Computed properties of TiTa3SSe7 (Pm)

TiTa3SSe7 was built from WMo3SSe7 (Pm; itself made from MoSe2 by substitution) by replacing W by Ti, then replacing Mo by Ta.

How was it computed?
Structure relaxed by r2SCAN+D3(BJ) in the program VASP. Relaxed separately: rev-vdW-DF2 (VASP).

Computing times, on virtual CPUs of a shared Intel Xeon server
Method | k-points | One run
r2SCAN+D3(BJ) (VASP) | 5×9×2 | not given
r2SCAN+D3(BJ) (GPAW) | 5×9×2 | 5.7 min on 8 CPUs
rev-vdW-DF2 (VASP) | 5×9×2 | not given
r2SCAN (VASP) | 5×9×2 | not given
OFR2 (VASP) | 5×9×2 | not given
PBEsol+DMFT (w2dynamics) | 10×6×4 | not given
One run is the wall time to compute the 12-atom cell from scratch, at fixed geometry with those k-points, plus any analysis of its bands, orbitals and charges, which differs between methods. DMFT's k-points and times are for primitive cells, which can have fewer atoms, and one run covers its bands and all the iterations of its loop.

The formation energy's elemental references include the S8 molecule. The density of states is a broadened average over interpolated bands, and can be 20% or more from the value at the Fermi level itself.

Where are the atoms?
data_TiTa3SSe7
_symmetry_space_group_name_H-M 'Pm'
_symmetry_Int_Tables_number 6
_cell_length_a 5.964
_cell_length_b 3.438
_cell_length_c 12.853
_cell_angle_alpha 90
_cell_angle_beta 90.19
_cell_angle_gamma 90
loop_
_atom_site_label
_atom_site_fract_x
_atom_site_fract_y
_atom_site_fract_z
S1 0.1665 0 0.3684
Se1 0.3318 0.5 0.8801
Se2 0.3296 0.5 0.6167
Se3 0.1662 0 0.1238
Se4 0.8353 0 0.8755
Se5 0.6688 0.5 0.3811
Se6 0.8342 0 0.6215
Se7 0.6669 0.5 0.127
Ta1 0.1759 0 0.7485
Ta2 0.3337 0.5 0.255
Ta3 0.6566 0.5 0.7483
Ti1 0.8345 0 0.2541

What does the calculation predict?
Property | Method and value
Formation energy (eV/atom) | r2SCAN+D3(BJ) gives −1.010, rev-vdW-DF2 gives −0.896
Volume per atom (Å³) | r2SCAN+D3(BJ) gives 21.96, rev-vdW-DF2 gives 21.92
Density of states within 0.4 eV of E_F (states/eV per atom) | r2SCAN+D3(BJ) gives 0.59, rev-vdW-DF2 gives 0.66

It has no band gap in r2SCAN+D3(BJ), and the states at the Fermi level are mainly Ta d and Ti d. Dynamical mean-field theory (PBEsol+DMFT in w2dynamics; U = 3.7 eV and J = 0.57 eV on Ti d; a static U of 3 eV on S p and 3 eV on Se p) describes the paramagnet at 600 K. Such results depend on U and J, and some true Mott insulators stay metals. The paramagnet is a Fermi liquid. It has a mass enhancement of 1.0 and no large unscreened d moment.